Relaxed structures: InGaZnO4

In InGaZnO4, one In atom in 4 was replaced by Co, Ag or Sb. All runs used one cell of 28 atoms, in which the atoms and the lattice relaxed.

Co substituting for In in InGaZnO4 (R3m), 1 in 4, relaxed in HSE06:
{"group": "R3m", "cell": {"a": 6.522, "c": 25.63}, "sites": [["Co", "3a", 0, 0, 0.2147], ["Ga", "3a", 0, 0, 0.4329], ["Ga", "9b", 0.1681, 0.3363, 0.7655], ["In", "9b", 0.1673, 0.3345, 0.548], ["O", "3a", 0, 0, 0.0923], ["O", "3a", 0, 0, 0.3578], ["O", "3a", 0, 0, 0.5089], ["O", "3a", 0, 0, 0.9222], ["O", "9b", 0.0064, 0.5032, 0.3543], ["O", "9b", 0.0292, 0.5146, 0.9203], ["O", "9b", 0.1684, 0.3368, 0.4348], ["O", "9b", 0.1825, 0.365, 0.8423], ["Zn", "3a", 0, 0, 0.0001], ["Zn", "9b", 0.0054, 0.5027, 0.9967]]}

Co substituting for In in InGaZnO4 (R3m), 1 in 4, relaxed in PBEsol:
{"group": "R3m", "cell": {"a": 6.535, "c": 25.529}, "sites": [["Co", "3a", 0, 0, 0.7852], ["Ga", "3a", 0, 0, 0.5669], ["Ga", "9b", 0.003, 0.5015, 0.568], ["In", "9b", 0.0016, 0.5008, 0.7852], ["O", "3a", 0, 0, 0.0771], ["O", "3a", 0, 0, 0.491], ["O", "3a", 0, 0, 0.6424], ["O", "3a", 0, 0, 0.9091], ["O", "9b", 0.004, 0.502, 0.8981], ["O", "9b", 0.0353, 0.5177, 0.4909], ["O", "9b", 0.1707, 0.3413, 0.9796], ["O", "9b", 0.1828, 0.3656, 0.4129], ["Zn", "3a", 0, 0, 0.9996], ["Zn", "9b", 0.1697, 0.3394, 0.3368]]}

Co substituting for In in InGaZnO4 (R3m), 1 in 4, relaxed in r2SCAN:
{"group": "R3m", "cell": {"a": 6.525, "c": 25.597}, "sites": [["Co", "3a", 0, 0, 0.2148], ["Ga", "3a", 0, 0, 0.433], ["Ga", "9b", 0.1681, 0.3362, 0.7653], ["In", "9b", 0.1673, 0.3347, 0.5481], ["O", "3a", 0, 0, 0.0918], ["O", "3a", 0, 0, 0.3577], ["O", "3a", 0, 0, 0.5087], ["O", "3a", 0, 0, 0.9228], ["O", "9b", 0.007, 0.5035, 0.3541], ["O", "9b", 0.0294, 0.5147, 0.9207], ["O", "9b", 0.1685, 0.337, 0.4347], ["O", "9b", 0.1827, 0.3654, 0.8421], ["Zn", "3a", 0, 0, 0.0002], ["Zn", "9b", 0.0057, 0.5028, 0.9967]]}

Co substituting for In in InGaZnO4 (R3m), 1 in 4, relaxed in r2SCAN+rVV10:
{"group": "R3m", "cell": {"a": 6.509, "c": 25.524}, "sites": [["Co", "3a", 0, 0, 0.7852], ["Ga", "3a", 0, 0, 0.567], ["Ga", "9b", 0.0029, 0.5014, 0.568], ["In", "9b", 0.0014, 0.5007, 0.7852], ["O", "3a", 0, 0, 0.0771], ["O", "3a", 0, 0, 0.4912], ["O", "3a", 0, 0, 0.6423], ["O", "3a", 0, 0, 0.9083], ["O", "9b", 0.0036, 0.5018, 0.8985], ["O", "9b", 0.0324, 0.5162, 0.4912], ["O", "9b", 0.1703, 0.3406, 0.9793], ["O", "9b", 0.1815, 0.363, 0.4127], ["Zn", "3a", 0, 0, 0.9998], ["Zn", "9b", 0.1695, 0.3391, 0.3367]]}

Co substituting for In in InGaZnO4 (R3m), 1 in 4, relaxed in HISS:
{"group": "R3m", "cell": {"a": 6.473, "c": 25.522}, "sites": [["Co", "3a", 0, 0, 0.7852], ["Ga", "3a", 0, 0, 0.5671], ["Ga", "9b", 0.0029, 0.5015, 0.5678], ["In", "9b", 0.0011, 0.5005, 0.7853], ["O", "3a", 0, 0, 0.0779], ["O", "3a", 0, 0, 0.4911], ["O", "3a", 0, 0, 0.6423], ["O", "3a", 0, 0, 0.9072], ["O", "9b", 0.0033, 0.5017, 0.8986], ["O", "9b", 0.0309, 0.5154, 0.491], ["O", "9b", 0.1697, 0.3393, 0.979], ["O", "9b", 0.1808, 0.3616, 0.413], ["Zn", "3a", 0, 0, 0.0003], ["Zn", "9b", 0.1693, 0.3386, 0.3368]]}

Ag substituting for In in InGaZnO4 (R3m), 1 in 4, spin-polarized, relaxed in HSE06:
{"group": "R3m", "cell": {"a": 6.611, "c": 25.811}, "sites": [["Ag", "3a", 0, 0, 0.7845], ["Ga", "3a", 0, 0, 0.5682], ["Ga", "9b", 0.001, 0.5005, 0.5687], ["In", "9b", 0.0005, 0.5002, 0.785], ["O", "3a", 0, 0, 0.0772], ["O", "3a", 0, 0, 0.4928], ["O", "3a", 0, 0, 0.6443], ["O", "3a", 0, 0, 0.9035], ["O", "9b", 0.0006, 0.5003, 0.9022], ["O", "9b", 0.0027, 0.5014, 0.0771], ["O", "9b", 0.1671, 0.3341, 0.9784], ["O", "9b", 0.1671, 0.3343, 0.8261], ["Zn", "3a", 0, 0, 0.0006], ["Zn", "9b", 0.1674, 0.3347, 0.3339]]}

Ag substituting for In in InGaZnO4 (R3m), 1 in 4, spin-polarized, relaxed in PBEsol:
{"group": "R3m", "cell": {"a": 6.624, "c": 25.739}, "sites": [["Ag", "3a", 0, 0, 0.7844], ["Ga", "3a", 0, 0, 0.5683], ["Ga", "9b", 0.0009, 0.5004, 0.5688], ["In", "9b", 0.0004, 0.5002, 0.7846], ["O", "3a", 0, 0, 0.0766], ["O", "3a", 0, 0, 0.4929], ["O", "3a", 0, 0, 0.6448], ["O", "3a", 0, 0, 0.9041], ["O", "9b", 0.0006, 0.5003, 0.9026], ["O", "9b", 0.003, 0.5015, 0.0765], ["O", "9b", 0.1672, 0.3344, 0.9789], ["O", "9b", 0.1673, 0.3347, 0.8262], ["Zn", "3a", 0, 0, 0.0003], ["Zn", "9b", 0.1674, 0.3348, 0.3338]]}

Ag substituting for In in InGaZnO4 (R3m), 1 in 4, spin-polarized, relaxed in r2SCAN:
{"group": "R3m", "cell": {"a": 6.615, "c": 25.779}, "sites": [["Ag", "3a", 0, 0, 0.2156], ["Ga", "3a", 0, 0, 0.4317], ["Ga", "9b", 0.1671, 0.3342, 0.7645], ["In", "9b", 0.1669, 0.3337, 0.5485], ["O", "3a", 0, 0, 0.0964], ["O", "3a", 0, 0, 0.3554], ["O", "3a", 0, 0, 0.5069], ["O", "3a", 0, 0, 0.9233], ["O", "9b", 0.0007, 0.5003, 0.3547], ["O", "9b", 0.0026, 0.5013, 0.5069], ["O", "9b", 0.1669, 0.3338, 0.4307], ["O", "9b", 0.1688, 0.3377, 0.2569], ["Zn", "3a", 0, 0, 0.9995], ["Zn", "9b", 0.0014, 0.5007, 0.9996]]}

Ag substituting for In in InGaZnO4 (R3m), 1 in 4, spin-polarized, relaxed in r2SCAN+rVV10:
{"group": "R3m", "cell": {"a": 6.597, "c": 25.71}, "sites": [["Ag", "3a", 0, 0, 0.7844], ["Ga", "3a", 0, 0, 0.5683], ["Ga", "9b", 0.0009, 0.5005, 0.5688], ["In", "9b", 0.0004, 0.5002, 0.7848], ["O", "3a", 0, 0, 0.0767], ["O", "3a", 0, 0, 0.493], ["O", "3a", 0, 0, 0.6446], ["O", "3a", 0, 0, 0.9036], ["O", "9b", 0.0005, 0.5003, 0.9025], ["O", "9b", 0.004, 0.502, 0.0764], ["O", "9b", 0.167, 0.3341, 0.9787], ["O", "9b", 0.1678, 0.3356, 0.8264], ["Zn", "3a", 0, 0, 0.0005], ["Zn", "9b", 0.1674, 0.3348, 0.3338]]}

Ag substituting for In in InGaZnO4 (R3m), 1 in 4, spin-polarized, relaxed in HISS:
{"group": "R3m", "cell": {"a": 6.558, "c": 25.696}, "sites": [["Ag", "3a", 0, 0, 0.2155], ["Ga", "3a", 0, 0, 0.4319], ["Ga", "9b", 0.1672, 0.3343, 0.7647], ["In", "9b", 0.1669, 0.3338, 0.5483], ["O", "3a", 0, 0, 0.0967], ["O", "3a", 0, 0, 0.3557], ["O", "3a", 0, 0, 0.5073], ["O", "3a", 0, 0, 0.9227], ["O", "9b", 0.0009, 0.5004, 0.355], ["O", "9b", 0.1668, 0.3336, 0.8407], ["O", "9b", 0.167, 0.334, 0.4315], ["O", "9b", 0.1673, 0.3346, 0.2561], ["Zn", "3a", 0, 0, 0.9991], ["Zn", "9b", 0.0015, 0.5007, 0.9991]]}

Sb substituting for In in InGaZnO4 (R3m), 1 in 4, relaxed in HSE06:
{"group": "R3m", "cell": {"a": 6.684, "c": 25.793}, "sites": [["Ga", "3a", 0, 0, 0.5693], ["Ga", "9b", 0.167, 0.3341, 0.9023], ["In", "9b", 0.1669, 0.3338, 0.1182], ["O", "3a", 0, 0, 0.0772], ["O", "3a", 0, 0, 0.4937], ["O", "3a", 0, 0, 0.646], ["O", "3a", 0, 0, 0.9007], ["O", "9b", 0.0026, 0.5013, 0.6447], ["O", "9b", 0.0139, 0.5069, 0.0763], ["O", "9b", 0.1672, 0.3345, 0.2372], ["O", "9b", 0.1724, 0.3449, 0.8269], ["Sb", "3a", 0, 0, 0.7836], ["Zn", "3a", 0, 0, 0.0007], ["Zn", "9b", 0.0021, 0.501, 0.9992]]}

Sb substituting for In in InGaZnO4 (R3m), 1 in 4, relaxed in PBEsol:
{"group": "R3m", "cell": {"a": 6.69, "c": 25.766}, "sites": [["Ga", "3a", 0, 0, 0.5694], ["Ga", "9b", 0.1669, 0.3338, 0.9026], ["In", "9b", 0.1669, 0.3338, 0.1179], ["O", "3a", 0, 0, 0.0769], ["O", "3a", 0, 0, 0.4935], ["O", "3a", 0, 0, 0.6463], ["O", "3a", 0, 0, 0.901], ["O", "9b", 0.0027, 0.5014, 0.6452], ["O", "9b", 0.0126, 0.5063, 0.0758], ["O", "9b", 0.1671, 0.3342, 0.2375], ["O", "9b", 0.1715, 0.3431, 0.8268], ["Sb", "3a", 0, 0, 0.7832], ["Zn", "3a", 0, 0, 0.0006], ["Zn", "9b", 0.0019, 0.501, 0.999]]}

Sb substituting for In in InGaZnO4 (R3m), 1 in 4, relaxed in r2SCAN:
{"group": "R3m", "cell": {"a": 6.684, "c": 25.77}, "sites": [["Ga", "3a", 0, 0, 0.5695], ["Ga", "9b", 0.1669, 0.3338, 0.9025], ["In", "9b", 0.1669, 0.3338, 0.1181], ["O", "3a", 0, 0, 0.077], ["O", "3a", 0, 0, 0.4938], ["O", "3a", 0, 0, 0.6462], ["O", "3a", 0, 0, 0.9011], ["O", "9b", 0.0027, 0.5013, 0.645], ["O", "9b", 0.0146, 0.5073, 0.0758], ["O", "9b", 0.1672, 0.3343, 0.2374], ["O", "9b", 0.1719, 0.3438, 0.827], ["Sb", "3a", 0, 0, 0.7828], ["Zn", "3a", 0, 0, 0.0006], ["Zn", "9b", 0.0022, 0.5011, 0.999]]}

Sb substituting for In in InGaZnO4 (R3m), 1 in 4, relaxed in r2SCAN+rVV10:
{"group": "R3m", "cell": {"a": 6.666, "c": 25.704}, "sites": [["Ga", "3a", 0, 0, 0.5695], ["Ga", "9b", 0.1668, 0.3337, 0.9025], ["In", "9b", 0.1669, 0.3338, 0.1182], ["O", "3a", 0, 0, 0.077], ["O", "3a", 0, 0, 0.4938], ["O", "3a", 0, 0, 0.6463], ["O", "3a", 0, 0, 0.9012], ["O", "9b", 0.0027, 0.5014, 0.645], ["O", "9b", 0.015, 0.5075, 0.0757], ["O", "9b", 0.1671, 0.3343, 0.2373], ["O", "9b", 0.1717, 0.3435, 0.827], ["Sb", "3a", 0, 0, 0.7826], ["Zn", "3a", 0, 0, 0.0007], ["Zn", "9b", 0.0023, 0.5012, 0.999]]}

Sb substituting for In in InGaZnO4 (R3m), 1 in 4, relaxed in HISS:
{"group": "R3m", "cell": {"a": 6.635, "c": 25.674}, "sites": [["Ga", "3a", 0, 0, 0.4307], ["Ga", "9b", 0.0009, 0.5005, 0.4311], ["In", "9b", 0.0005, 0.5002, 0.2151], ["O", "3a", 0, 0, 0.0996], ["O", "3a", 0, 0, 0.3538], ["O", "3a", 0, 0, 0.5063], ["O", "3a", 0, 0, 0.9228], ["O", "9b", 0.0014, 0.5007, 0.0962], ["O", "9b", 0.0132, 0.5066, 0.5065], ["O", "9b", 0.168, 0.336, 0.6888], ["O", "9b", 0.1743, 0.3486, 0.257], ["Sb", "3a", 0, 0, 0.2163], ["Zn", "3a", 0, 0, 0.9991], ["Zn", "9b", 0.1678, 0.3356, 0.3338]]}
